Relaxed structures: GaAlN2

In GaAlN2, every Ga atom was replaced by B or In. Each began in the structure of GaAlN2, and the atoms and the lattice relaxed within its symmetry.

GaAlN2 (P3m1), relaxed in PBEsol (VASP):
{"group": "P3m1", "cell": {"a": 3.146, "c": 20.373}, "sites": [["Al", "1a", 0, 0, 0.2506], ["Al", "1a", 0, 0, 0.5006], ["Al", "1a", 0, 0, 0.7508], ["Al", "1b", "1/3", "2/3", 0.8727], ["Ga", "1a", 0, 0, 0.9981], ["Ga", "1b", "1/3", "2/3", 0.126], ["Ga", "1b", "1/3", "2/3", 0.3762], ["Ga", "1b", "1/3", "2/3", 0.6262], ["N", "1a", 0, 0, 0.0941], ["N", "1a", 0, 0, 0.3438], ["N", "1a", 0, 0, 0.5938], ["N", "1a", 0, 0, 0.844], ["N", "1b", "1/3", "2/3", 0.2223], ["N", "1b", "1/3", "2/3", 0.4724], ["N", "1b", "1/3", "2/3", 0.7225], ["N", "1b", "1/3", "2/3", 0.9659]]}

BAlN2 (P3m1), relaxed in PBEsol (VASP):
{"group": "P3m1", "cell": {"a": 2.846, "c": 18.687}, "sites": [["Al", "1a", 0, 0, 0.2463], ["Al", "1a", 0, 0, 0.4961], ["Al", "1a", 0, 0, 0.7459], ["Al", "1b", "1/3", "2/3", 0.8852], ["B", "1a", 0, 0, 0.0144], ["B", "1b", "1/3", "2/3", 0.1258], ["B", "1b", "1/3", "2/3", 0.3757], ["B", "1b", "1/3", "2/3", 0.6255], ["N", "1a", 0, 0, 0.0973], ["N", "1a", 0, 0, 0.3475], ["N", "1a", 0, 0, 0.5973], ["N", "1a", 0, 0, 0.8452], ["N", "1b", "1/3", "2/3", 0.2071], ["N", "1b", "1/3", "2/3", 0.457], ["N", "1b", "1/3", "2/3", 0.7068], ["N", "1b", "1/3", "2/3", 0.9866]]}

InAlN2 (P3m1), relaxed in PBEsol (VASP):
{"group": "P3m1", "cell": {"a": 3.311, "c": 21.753}, "sites": [["Al", "1a", 0, 0, 0.2541], ["Al", "1a", 0, 0, 0.5043], ["Al", "1a", 0, 0, 0.7546], ["Al", "1b", "1/3", "2/3", 0.8663], ["In", "1a", 0, 0, 0.9912], ["In", "1b", "1/3", "2/3", 0.1291], ["In", "1b", "1/3", "2/3", 0.3793], ["In", "1b", "1/3", "2/3", 0.6295], ["N", "1a", 0, 0, 0.0896], ["N", "1a", 0, 0, 0.34], ["N", "1a", 0, 0, 0.5902], ["N", "1a", 0, 0, 0.8411], ["N", "1b", "1/3", "2/3", 0.2294], ["N", "1b", "1/3", "2/3", 0.4795], ["N", "1b", "1/3", "2/3", 0.7297], ["N", "1b", "1/3", "2/3", 0.9522]]}

InAlN2 (P3m1), held on the lattice of GaAlN2, relaxed in PBEsol (VASP):
{"group": "P3m1", "cell": {"a": 3.146, "c": 20.373}, "sites": [["Al", "1a", 0, 0, 0.2529], ["Al", "1a", 0, 0, 0.5032], ["Al", "1a", 0, 0, 0.7537], ["Al", "1b", "1/3", "2/3", 0.8637], ["In", "1a", 0, 0, 0.9907], ["In", "1b", "1/3", "2/3", 0.1301], ["In", "1b", "1/3", "2/3", 0.3804], ["In", "1b", "1/3", "2/3", 0.6306], ["N", "1a", 0, 0, 0.0894], ["N", "1a", 0, 0, 0.34], ["N", "1a", 0, 0, 0.5902], ["N", "1a", 0, 0, 0.8413], ["N", "1b", "1/3", "2/3", 0.2309], ["N", "1b", "1/3", "2/3", 0.4811], ["N", "1b", "1/3", "2/3", 0.7313], ["N", "1b", "1/3", "2/3", 0.9507]]}
